Crystal record: SnAl5 (C2/m)

SnAl5 was derived from GaAl5 (C2/m; itself made from Al by substitution) by replacing Ga by Sn.

Method
PBEsol: plane-wave DFT (VASP), gave the structure
SevenNet-0: machine-learned potential, relaxed for itself

Computing times, on virtual CPUs of a shared server
Method | k-points | One run
PBEsol (VASP) | 13×7×13 | 4 min on 1 CPU
SevenNet-0 | n/a | under 1 s on 1 CPU
One run is the wall time to compute the 6-atom cell from scratch, at fixed geometry with those k-points, plus any analysis of its bands, orbitals and charges, which differs between methods.

The density of states is a broadened average over interpolated bands, and can be 20% or more from the value at the Fermi level itself.

Structure
{"space_group": "C2/m (No. 12)", "abc_angstrom": [12.393, 2.998, 6.01], "angles": [90, 103.15, 90], "sites": [["Al", "4i", 0.3313, 0, 0.1462], ["Al", "4i", 0.3216, 0, 0.6737], ["Al", "2a", 0, 0, 0], ["Sn", "2c", 0, 0, 0.5]]}

Properties
Property | PBEsol | SevenNet-0
Formation energy (eV/atom) | 0.084 | 0.067
Volume per atom (Å³) | 18.12 | 18.61
Bulk modulus (GPa) | n/a | 52
Density of states at E_F (states/eV per atom) | 0.41 | n/a

It has no band gap in PBEsol, and the states at the Fermi level are mainly Al p and Al s. With 17×9×17 k-points in place of 13×7×13, PBEsol gives a density of states at E_F of 0.45 states/eV per atom.

Stability
At 0 K, SevenNet-0 finds a vibration that is very soft or unstable. In PBEsol it is unstable against its elements.